Crystal record: Sr2VTaO6 (P4/mmm)

This crystal was derived from Sr2VNbO6 (P4/mmm; itself made from SrVO3 by substitution) by replacing Nb by Ta.

How was it computed?
GPAW relaxed the cell in PBE, with GPAW's PBE PAW data sets, plane waves to 800 eV, Gaussian smearing of 0.1 eV. A copy was also relaxed with the machine-learned potential PET-OMat-S.

Computing times, on virtual CPUs of a shared server
Method | k-points | One run
PBE (GPAW) | 5×5×8 | 3.7 min on 8 CPUs
LAK (VASP) | 5×5×8 | not given
PET-OMat-S | n/a | under 1 s on 1 CPU
One run is the wall time to compute the 10-atom cell from scratch, at fixed geometry with those k-points, plus any analysis of its bands, orbitals and charges, which differs between methods.

A machine-learned potential finds that this structure, once disturbed, distorts and gains at least 10 meV per atom. PBE often misses the gap of magnetic compounds like this one. The spins were started parallel, and another order may lie lower.

Where are the atoms?
The crystal is tetragonal (P4/mmm). Its primitive cell in JSON:
{"lattice_angstrom": [[-5.6703, 0.0, 0.0], [0.0, -5.6703, 0.0], [0.0, 0.0, 3.9887]], "species": ["O", "O", "O", "O", "O", "O", "V", "Sr", "Sr", "Ta"], "fractional": [[0.2471, 0.7529, 0.5], [0.0, 0.0, 0.0], [0.7529, 0.7529, 0.5], [0.7529, 0.2471, 0.5], [0.5, 0.5, 0.0], [0.2471, 0.2471, 0.5], [0.5, 0.5, 0.5], [0.0, 0.5, 0.0], [0.5, 0.0, 0.0], [0.0, 0.0, 0.5]]}

What does the calculation predict?
Property | Method and value
Formation energy (eV/atom) | PBE gives −2.842
Spin moment per atom (μB) | PBE gives 0.20
Volume per atom (Å³) | PBE gives 12.82, PET-OMat-S gives 13.05
Bulk modulus (GPa) | PET-OMat-S gives 153

It has no band gap in PBE, and the states at the Fermi level are mainly V d.

What has been measured?
A sample of this composition has been made, with a cell that fits I4/m (Barnes et al., 2006).

What is known of its stability?
At 0 K, PET-OMat-S finds it unstable, with imaginary vibration at the zone centre (down to 95i cm⁻¹).